Relaxed structures: Ti3In

In Ti3In, every Ti atom was replaced by Sc or Zr. Each began in the structure of Ti3In, and the atoms and the lattice relaxed within its symmetry.

Sc3In (P63/mmc), relaxed in OFR2 (VASP):
{"group": "P6_3/mmc", "cell": {"a": 6.391, "c": 5.149}, "sites": [["In", "2d", "1/3", "2/3", 0.75], ["Sc", "6h", 0.1685, 0.337, 0.25]]}

Sc3In (P63/mmc), relaxed in HSE12s (our DFT code):
{"group": "P6_3/mmc", "cell": {"a": 6.482, "c": 5.19}, "sites": [["In", "2d", "1/3", "2/3", 0.75], ["Sc", "6h", 0.1679, 0.3358, 0.25]]}

Zr3In (P63/mmc), relaxed in r2SCAN+SOC (our DFT code):
{"group": "P6_3/mmc", "cell": {"a": 6.313, "c": 5.202}, "sites": [["In", "2d", "1/3", "2/3", 0.75], ["Zr", "6h", 0.1691, 0.3382, 0.25]]}

Zr3In (P63/mmc), relaxed in OFR2 (VASP):
{"group": "P6_3/mmc", "cell": {"a": 6.261, "c": 5.172}, "sites": [["In", "2d", "1/3", "2/3", 0.75], ["Zr", "6h", 0.1688, 0.3376, 0.25]]}

Zr3In (P63/mmc), relaxed in HSE12s (our DFT code):
{"group": "P6_3/mmc", "cell": {"a": 6.331, "c": 5.185}, "sites": [["In", "2d", "1/3", "2/3", 0.75], ["Zr", "6h", 0.1692, 0.3384, 0.25]]}

Sc3In (P63/mmc), held on the lattice of Ti3In, relaxed in r2SCAN (our DFT code):
{"group": "P6_3/mmc", "cell": {"a": 5.899, "c": 4.772}, "sites": [["In", "2d", "1/3", "2/3", 0.75], ["Sc", "6h", 0.1697, 0.3395, 0.25]]}

Sc3In (P63/mmc), held on the lattice of Ti3In, relaxed in PBEsol (our DFT code):
{"group": "P6_3/mmc", "cell": {"a": 5.836, "c": 4.735}, "sites": [["In", "2d", "1/3", "2/3", 0.75], ["Sc", "6h", 0.1696, 0.3391, 0.25]]}

Sc3In (P63/mmc), held on the lattice of Ti3In, relaxed in r2SCAN+SOC (our DFT code):
{"group": "P6_3/mmc", "cell": {"a": 5.899, "c": 4.769}, "sites": [["In", "2d", "1/3", "2/3", 0.75], ["Sc", "6h", 0.1697, 0.3394, 0.25]]}

Sc3In (P63/mmc), held on the lattice of Ti3In, relaxed in OFR2 (VASP):
{"group": "P6_3/mmc", "cell": {"a": 5.861, "c": 4.748}, "sites": [["In", "2d", "1/3", "2/3", 0.75], ["Sc", "6h", 0.1696, 0.3392, 0.25]]}

Sc3In (P63/mmc), held on the lattice of Ti3In, relaxed in HSE06 (our DFT code):
{"group": "P6_3/mmc", "cell": {"a": 5.887, "c": 4.755}, "sites": [["In", "2d", "1/3", "2/3", 0.75], ["Sc", "6h", 0.1696, 0.3392, 0.25]]}

Sc3In (P63/mmc), held on the lattice of Ti3In, relaxed in HSE12s (our DFT code):
{"group": "P6_3/mmc", "cell": {"a": 5.884, "c": 4.756}, "sites": [["In", "2d", "1/3", "2/3", 0.75], ["Sc", "6h", 0.1694, 0.3387, 0.25]]}
